Relaxed structures: ZrNb4N5

In ZrNb4N5, every Zr atom was replaced by Ti, Mo or Hf. Each began in the structure of ZrNb4N5, and the atoms and the lattice relaxed within its symmetry.

MoNb4N5 (Immm), held on the lattice of ZrNb4N5, relaxed in PBEsol (VASP):
{"group": "Immm", "cell": {"a": 3.113, "b": 4.382, "c": 15.775}, "sites": [["Mo", "2d", 0, 0.5, 0], ["N", "2a", 0, 0, 0], ["N", "4i", 0, 0, 0.1927], ["N", "4i", 0, 0, 0.397], ["Nb", "4j", 0, 0.5, 0.2082], ["Nb", "4j", 0, 0.5, 0.406]]}
